Relaxed structures: LaNbSi3

In LaNbSi3, one La atom in 6 was replaced by Sr, Pr or Nd. All runs used one cell of 30 atoms, in which the atoms and the lattice relaxed.

LaNbSi3 (P63/mmc), relaxed in r2SCAN+SOC:
{"group": "P6_3/mmc", "cell": {"a": 6.222, "c": 5.832}, "sites": [["La", "2d", "1/3", "2/3", 0.75], ["Nb", "2a", 0, 0, 0], ["Si", "6h", 0.2043, 0.4087, 0.25]]}

LaNbSi3 (P63/mmc), relaxed in HSE06:
{"group": "P6_3/mmc", "cell": {"a": 6.206, "c": 5.768}, "sites": [["La", "2c", "1/3", "2/3", 0.25], ["Nb", "2a", 0, 0, 0], ["Si", "6h", 0.2039, 0.4077, 0.75]]}

LaNbSi3 (P63/mmc), relaxed in HISS:
{"group": "P6_3/mmc", "cell": {"a": 6.191, "c": 5.763}, "sites": [["La", "2d", "1/3", "2/3", 0.75], ["Nb", "2a", 0, 0, 0], ["Si", "6h", 0.2042, 0.4085, 0.25]]}

Sr substituting for La in LaNbSi3 (P63/mmc), 1 in 6, relaxed in r2SCAN:
{"group": "R32", "cell": {"a": 10.781, "c": 17.543}, "sites": [["La", "6c", 0, 0, 0.3335], ["La", "9e", 0, 0.3338, 0.5], ["Nb", "18f", 0.0001, 0.6662, 0.7499], ["Si", "9d", 0, 0.4631, 0], ["Si", "9e", 0, 0.8707, 0.5], ["Si", "18f", 0.0001, 0.8707, 0.1672], ["Si", "18f", 0.0003, 0.4622, 0.3334], ["Sr", "3a", 0, 0, 0]]}

Sr substituting for La in LaNbSi3 (P63/mmc), 1 in 6, relaxed in PBEsol:
{"group": "R32", "cell": {"a": 10.709, "c": 17.264}, "sites": [["La", "6c", 0, 0, 0.3335], ["La", "9e", 0, 0.3337, 0.5], ["Nb", "18f", 0.0001, 0.6662, 0.7499], ["Si", "9d", 0, 0.4639, 0], ["Si", "9e", 0, 0.8699, 0.5], ["Si", "18f", 0.0001, 0.8699, 0.1673], ["Si", "18f", 0.0005, 0.4632, 0.3335], ["Sr", "3a", 0, 0, 0]]}

Sr substituting for La in LaNbSi3 (P63/mmc), 1 in 6, relaxed in r2SCAN+SOC:
{"group": "R32", "cell": {"a": 10.781, "c": 17.539}, "sites": [["La", "6c", 0, 0, 0.3335], ["La", "9e", 0, 0.3339, 0.5], ["Nb", "18f", 0.0001, 0.6662, 0.7499], ["Si", "9d", 0, 0.4631, 0], ["Si", "9e", 0, 0.8707, 0.5], ["Si", "18f", 0.0002, 0.8708, 0.1672], ["Si", "18f", 0.0003, 0.4621, 0.3334], ["Sr", "3a", 0, 0, 0]]}

Sr substituting for La in LaNbSi3 (P63/mmc), 1 in 6, relaxed in HSE06:
{"group": "R32", "cell": {"a": 10.752, "c": 17.358}, "sites": [["La", "6c", 0, 0, 0.1665], ["La", "9d", 0, 0.3338, 0], ["Nb", "18f", 0, 0.6663, 0.2499], ["Si", "9d", 0, 0.8703, 0], ["Si", "9e", 0, 0.4635, 0.5], ["Si", "18f", 0, 0.4624, 0.1665], ["Si", "18f", 0.0002, 0.8704, 0.6671], ["Sr", "3b", 0, 0, 0.5]]}

Sr substituting for La in LaNbSi3 (P63/mmc), 1 in 6, relaxed in HISS:
{"group": "R32", "cell": {"a": 10.725, "c": 17.34}, "sites": [["La", "6c", 0, 0, 0.1666], ["La", "9d", 0, 0.3337, 0], ["Nb", "18f", 0.0001, 0.6664, 0.7501], ["Si", "9d", 0, 0.8707, 0], ["Si", "9e", 0, 0.463, 0.5], ["Si", "18f", 0.0001, 0.8708, 0.6669], ["Si", "18f", 0.0003, 0.4623, 0.1666], ["Sr", "3b", 0, 0, 0.5]]}
